Crystal record: TiSeS4 (P2/m)

This crystal was modelled from ZrTeS4 (P2/m) by replacing Te by Se, then replacing Zr by Ti.

Structure relaxed by HSE06+D3 in the program VASP. Also run on that structure: r2SCAN (VASP). Relaxed separately: r2SCAN+D3(BJ) (VASP) and the machine-learned potential PET-OMAD-S+D3(BJ).

Computing times, on virtual CPUs of a shared Intel Xeon server
Method | k-points | One run
HSE06+D3 (VASP) | 2×4×3 | not given
r2SCAN+D3(BJ) (VASP) | 4×7×5 | not given
r2SCAN (VASP) | 4×7×5 | not given
TASK (GPAW) | 4×7×5 | 1.9 min on 2 CPUs
DD-RSH-CAM (VASP) | 2×4×3 | not given
PET-OMAD-S+D3(BJ) | n/a | under 1 s on 1 CPU
PBEsol+DMFT (w2dynamics) | 10×6×6 | not given
One run is the wall time to compute the 6-atom cell from scratch, at fixed geometry with those k-points, plus any analysis of its bands, orbitals and charges, which differs between methods. One run of DD-RSH-CAM (VASP) leaves out the run for its permittivity. Semilocal runs correct the energies, forces and stresses of HSE06+D3 (VASP) for a coarse k-mesh, and a single run's time leaves them out. DMFT's k-points and times are for primitive cells, which can have fewer atoms, and one run covers its bands and all the iterations of its loop.

The formation energy's elemental references include the S8 molecule. HSE06+D3 (VASP): In tests on layered crystals, this functional mostly had a layer's own lattice within 1%, but put the layers 2 to 3% too far apart. The HSE06+D3 k-mesh is coarse, which can put its gap about 0.1 eV off.

Property | Method and value
Band gap (eV) | HSE06+D3 gives 1.01, r2SCAN+D3(BJ) gives 0.64, r2SCAN gives 0.64
Formation energy (eV/atom) | r2SCAN+D3(BJ) gives −0.652, PET-OMAD-S+D3(BJ) gives −0.687
Volume per atom (Å³) | HSE06+D3 gives 20.44, r2SCAN+D3(BJ) gives 20.22, PET-OMAD-S+D3(BJ) gives 18.24
Bulk modulus (GPa) | HSE06+D3 gives 33, r2SCAN+D3(BJ) gives 40, PET-OMAD-S+D3(BJ) gives 52
Harmonic-mean electron mass (m_e) | r2SCAN+D3(BJ) gives 0.347
Harmonic-mean hole mass (m_e) | r2SCAN+D3(BJ) gives 0.14

In HSE06+D3 the gap is indirect; the conduction edge is mainly Ti d and Se p. Dynamical mean-field theory (PBEsol+DMFT in w2dynamics; U = 3.7 eV and J = 0.57 eV on Ti d; a static U of 3 eV on S p and 3 eV on Se p) describes the paramagnet at 600 K. Such results depend on U and J, and a gap is typically 0.6 eV off. The paramagnet is an insulator, whose states are 15% Ti d just below the gap and 78% just above. It has a gap of about 0.5 eV and no large unscreened d moment.

At 0 K, PET-OMAD-S+D3(BJ) finds no imaginary vibration in a supercell of 24 atoms.

The crystal is monoclinic (P2/m). Its primitive cell in fractional coordinates:
a, b, c = 6.081, 3.447, 5.85 Å; α, β, γ = 90°, 90.66°, 90°
S 0.3269 0 0.2372
S 0.6731 0 0.7628
S 0.1638 0.5 0.766
S 0.8362 0.5 0.234
Ti 0 0 0
Se 0.5 0.5 0

Ti has 6 S at 2.41 to 2.42 Å; Se has 6 S at 2.45 to 2.46 Å.